Computed properties of Sr4GeSeTe4 (R3m)

Sr4GeSeTe4 was built from Pb4GeSeTe4 (R3m; itself made from Sn4GeSeTe4 by substitution) by replacing Pb by Sr.

VASP relaxed the cell in PBEsol, with PBE PAW potentials (Ge_d, Se, Sr_sv, Te), a 500 eV cutoff, Gaussian smearing of 0.02 eV. That geometry also served for rSCAN (VASP). A copy was also relaxed with the machine-learned potential MACE-MPA-0.

Computing times, on virtual CPUs of a shared server
Method | k-points | One run
PBEsol (VASP) | 6×6×6 | 4.9 min on 2 CPUs
rSCAN (VASP) | 6×6×6 | 12 min on 6 CPUs
MACE-MPA-0 | n/a | 1.3 s on 1 CPU
One run is the wall time to compute the 10-atom cell from scratch, at fixed geometry with those k-points, plus any analysis of its bands, orbitals and charges, which differs between methods.

A machine-learned potential finds that this structure, once disturbed, distorts and gains at least 10 meV per atom. Spin-orbit coupling is left out of the properties listed below, though the crystal holds Te.

The crystal is trigonal (R3m). Its primitive cell in fractional coordinates:
a, b, c = 4.537, 4.537, 18.665 Å; α, β, γ = 96.98°, 96.98°, 60°
Ge 0.9967 0.9967 0.9902
Se 0.3043 0.3043 0.913
Te 0.9049 0.9049 0.7148
Te 0.5008 0.5008 0.5024
Te 0.0966 0.0966 0.2899
Te 0.6916 0.6916 0.0749
Sr 0.6075 0.6075 0.8224
Sr 0.2033 0.2033 0.6099
Sr 0.7992 0.7992 0.3975
Sr 0.395 0.395 0.185

Property | Method and value
Band gap (eV) | PBEsol gives 0.95, rSCAN gives 1.31
Formation energy (eV/atom) | PBEsol gives −1.396, MACE-MPA-0 gives −1.424
Volume per atom (Å³) | PBEsol gives 32.94, MACE-MPA-0 gives 34.50
Harmonic-mean electron mass (m_e) | PBEsol gives 0.249, rSCAN gives 0.288

In PBEsol the gap is direct; the valence edge is mainly Te p; the conduction edge is mainly Ge p.

At 0 K, MACE-MPA-0 finds it unstable, with imaginary vibration at the zone centre (down to 51i cm⁻¹).